Relaxed structures: SrAg6In4

In SrAg6In4, one In atom in 12 (11-fold site) was replaced by Ge or Tl. All runs used one cell of 33 atoms, in which the atoms and the lattice relaxed.

SrAg6In4 (P3), relaxed in r2SCAN:
{"group": "P3", "cell": {"a": 7.773, "c": 4.66}, "sites": [["Ag", "3d", 0.1403, 0.4215, 0.4998], ["Ag", "3d", 0.4881, 0.0962, 0.9997], ["In", "1b", "1/3", "2/3", 0.0002], ["In", "3d", 0.3962, 0.267, 0.5001], ["Sr", "1a", 0, 0, 0.0007]]}

SrAg6In4 (P3), relaxed in PBEsol:
{"group": "P3", "cell": {"a": 7.695, "c": 4.606}, "sites": [["Ag", "3d", 0.1392, 0.7168, 0.5001], ["Ag", "3d", 0.4883, 0.3917, 0.0002], ["In", "1b", "1/3", "2/3", 0.9998], ["In", "3d", 0.3942, 0.127, 0.4999], ["Sr", "1a", 0, 0, 0.9994]]}

SrAg6In4 (P3), relaxed in HSE06:
{"group": "P3", "cell": {"a": 7.819, "c": 4.697}, "sites": [["Ag", "3d", 0.141, 0.7194, 0.5002], ["Ag", "3d", 0.4894, 0.3937, 0.0003], ["In", "1b", "1/3", "2/3", 0.9997], ["In", "3d", 0.3974, 0.1305, 0.4998], ["Sr", "1a", 0, 0, 0.9993]]}

Ge substituting for In (11-fold site) in SrAg6In4 (P3), 1 in 12, relaxed in r2SCAN:
33
Lattice="7.7225 -0.0507 4.6312 -3.9054 6.7743 4.6313 -3.8185 -6.7257 4.6334" pbc="T T T"
Sr 0.034 0.014 0.052
In 3.903 -2.231 4.632
Sr 0.011 0.009 4.593
Ag 3.354 0.65 4.605
Ag -2.244 2.679 4.597
Ag -1.203 -3.353 4.703
Ag -2.142 -1.817 6.937
Ag 2.721 -0.959 6.937
In 5.168 0.85 6.93
In -5.734 1.838 6.941
Ag -0.551 2.879 6.931
In 4.374 4.034 6.926
Ag 1.68 4.829 6.923
In 1.346 -5.915 6.964
Ge -1.755 -5.069 6.961
Ag -4.206 -3.945 6.951
Ag 3.327 -3.896 6.951
In 0.522 -2.721 6.951
Ag 5.578 -1.923 6.982
Ag -5.009 -0.903 6.953
In -2.575 0.918 6.954
In 2.01 1.776 6.953
In -3.379 4.059 6.968
Ag -1.221 5.799 6.952
Ag -1.196 -3.349 9.195
In -3.849 -2.159 9.25
Ag 1.643 -4.117 9.289
In 3.849 -2.228 9.278
Sr -0.022 -0.028 9.259
Ag 3.386 0.65 9.261
Ag -4.365 0.703 9.296
Ag -2.27 2.674 9.265
Ag 2.695 3.44 9.261

Ge substituting for In (11-fold site) in SrAg6In4 (P3), 1 in 12, relaxed in PBEsol:
33
Lattice="7.6474 -0.0319 4.5763 -3.8522 6.6965 4.5778 -3.7977 -6.6659 4.579" pbc="T T T"
Sr 0.037 0.018 0.047
Sr 0.015 0.01 4.541
Ag -2.224 2.636 4.546
Ag -1.188 -3.323 4.645
In 3.85 -2.205 4.575
Ag 3.326 0.652 4.55
In 5.124 0.835 6.849
In 4.354 4.02 6.847
Ag 1.671 4.773 6.84
In 1.329 -5.859 6.882
Ge -1.772 -4.987 6.877
Ag -4.2 -3.912 6.871
Ag 3.276 -3.845 6.868
In 0.524 -2.67 6.869
Ag 5.516 -1.907 6.899
Ag -2.132 -1.828 6.859
Ag -4.951 -0.897 6.871
Ag 2.697 -0.934 6.856
In -2.536 0.884 6.872
In -5.685 1.811 6.86
In 1.979 1.77 6.871
Ag -0.555 2.855 6.854
In -3.322 4.033 6.884
Ag -1.188 5.761 6.87
Ag -1.183 -3.316 9.091
In -3.828 -2.159 9.144
Ag 1.612 -4.076 9.18
In 3.802 -2.21 9.168
Sr -0.016 -0.026 9.152
Ag 3.36 0.648 9.152
Ag -4.315 0.683 9.187
Ag -2.247 2.635 9.155
Ag 2.682 3.413 9.153

Ge substituting for In (11-fold site) in SrAg6In4 (P3), 1 in 12, relaxed in HSE06:
33
Lattice="7.7655 -0.0909 4.672 -3.9596 6.8286 4.6678 -3.8046 -6.7437 4.6737" pbc="T T T"
Sr 0.029 0.013 0.058
Sr 0.007 0.005 4.629
Ag 3.365 0.639 4.647
Ag -2.267 2.724 4.632
Ag -1.226 -3.383 4.746
In 3.958 -2.242 4.672
In -3.869 -2.144 4.685
In 1.378 -5.958 7.025
Ge -1.719 -5.092 7.024
Ag -4.187 -3.943 7.011
Ag 3.37 -3.931 7.012
In 0.524 -2.777 7.012
Ag 5.631 -1.962 7.041
Ag -2.13 -1.808 6.995
Ag 2.74 -0.995 6.996
Ag -5.026 -0.893 7.014
In 5.188 0.829 6.989
In -2.6 0.94 7.013
In 2.018 1.76 7.014
In -5.774 1.865 6.994
Ag -0.555 2.899 6.983
In 4.373 4.014 6.983
In -3.418 4.078 7.024
Ag 1.679 4.842 6.983
Ag -1.249 5.827 7.01
Ag -1.218 -3.381 9.271
In -3.84 -2.124 9.33
Sr -0.029 -0.037 9.336
Ag 3.4 0.639 9.339
Ag -2.294 2.723 9.34
Ag 2.68 3.429 9.338
Ag 1.673 -4.131 9.371
Ag -4.395 0.736 9.374

Tl substituting for In (11-fold site) in SrAg6In4 (P3), 1 in 12, relaxed in r2SCAN:
33
Lattice="7.7875 -0.0314 4.6661 -3.9209 6.7556 4.6659 -3.8669 -6.725 4.6666" pbc="T T T"
Ag -1.126 -3.275 4.66
In -3.863 -2.218 4.664
Sr -0.013 -0.012 4.692
Ag 3.444 0.616 4.678
Ag -2.283 2.662 4.676
In 1.324 -5.871 6.996
Tl -1.943 -4.988 7.003
Ag 3.369 -3.919 7.002
Ag -4.517 -3.8 6.989
In 0.537 -2.684 7
Ag -2.168 -1.857 6.996
Ag 5.623 -1.915 6.993
Ag 2.744 -0.975 7.007
Ag -5.049 -0.91 6.997
In 5.205 0.845 7.01
In -2.59 0.898 6.995
In -5.746 1.827 7.006
In 2.053 1.774 6.993
Ag -0.534 2.823 7.002
In -3.364 4.09 6.996
In 4.402 4.058 7.001
Ag 1.701 4.841 7.006
Ag -1.127 5.747 6.993
Ag 1.626 -4.101 9.315
Ag -1.128 -3.281 9.336
In -3.856 -2.23 9.328
Sr -0.006 0.003 9.331
Ag 3.42 0.637 9.331
Ag -4.345 0.662 9.321
Ag -2.287 2.664 9.333
Ag 2.729 3.43 9.331
In -0.005 4.485 9.342
Sr 3.847 6.718 9.317

Tl substituting for In (11-fold site) in SrAg6In4 (P3), 1 in 12, relaxed in PBEsol:
33
Lattice="7.7094 -0.0374 4.6114 -3.8873 6.689 4.6116 -3.8221 -6.6511 4.6112" pbc="T T T"
Ag -1.11 -3.244 4.605
In -3.821 -2.189 4.609
Sr -0.016 -0.009 4.633
Ag 3.401 0.615 4.624
Ag -2.267 2.637 4.621
In 1.32 -5.826 6.913
Tl -1.925 -4.93 6.92
Ag 3.325 -3.873 6.919
Ag -4.466 -3.762 6.909
In 0.544 -2.646 6.917
Ag -2.141 -1.854 6.913
Ag 5.571 -1.914 6.913
Ag 2.73 -0.958 6.923
Ag -4.981 -0.892 6.915
In 5.157 0.817 6.927
In -2.559 0.873 6.913
In -5.71 1.811 6.922
In 2.01 1.757 6.914
Ag -0.547 2.804 6.919
In 4.367 4.024 6.918
In -3.324 4.063 6.915
Ag 1.683 4.774 6.923
Ag -1.11 5.7 6.913
Ag 1.613 -4.058 9.209
Ag -1.113 -3.248 9.226
In -3.815 -2.2 9.218
Sr -0.011 0.003 9.221
Ag 3.38 0.634 9.221
Ag -4.308 0.665 9.212
Ag -2.266 2.639 9.222
Ag 2.702 3.394 9.223
In -0.003 4.443 9.232
Sr 3.801 6.648 9.211

Tl substituting for In (11-fold site) in SrAg6In4 (P3), 1 in 12, relaxed in HSE06:
33
Lattice="7.8364 -0.0318 4.7031 -3.9452 6.793 4.7021 -3.8911 -6.763 4.7039" pbc="T T T"
Ag -1.141 -3.302 4.696
In -3.884 -2.231 4.702
Sr -0.013 -0.011 4.728
Ag 3.475 0.618 4.716
Ag -2.3 2.689 4.712
Ag -4.531 -3.83 7.046
Ag 5.654 -1.924 7.048
In -2.611 0.909 7.049
In 2.071 1.783 7.05
Ag -1.139 5.776 7.048
In 1.325 -5.896 7.053
Tl -1.937 -5.014 7.059
Ag 3.392 -3.94 7.057
In 0.534 -2.709 7.055
Ag -2.185 -1.868 7.053
Ag 2.76 -0.986 7.062
Ag -5.08 -0.922 7.051
In 5.232 0.857 7.066
In -5.776 1.835 7.059
Ag -0.535 2.84 7.056
In -3.39 4.105 7.05
In 4.428 4.071 7.057
Ag 1.71 4.871 7.061
Ag 1.636 -4.109 9.392
Ag -1.144 -3.309 9.411
In -3.879 -2.243 9.403
Sr -0.009 0.003 9.406
Ag 3.451 0.638 9.404
Ag -4.363 0.663 9.393
Ag -2.303 2.691 9.405
Ag 2.739 3.442 9.404
In -0.001 4.509 9.415
Sr 3.871 6.758 9.392
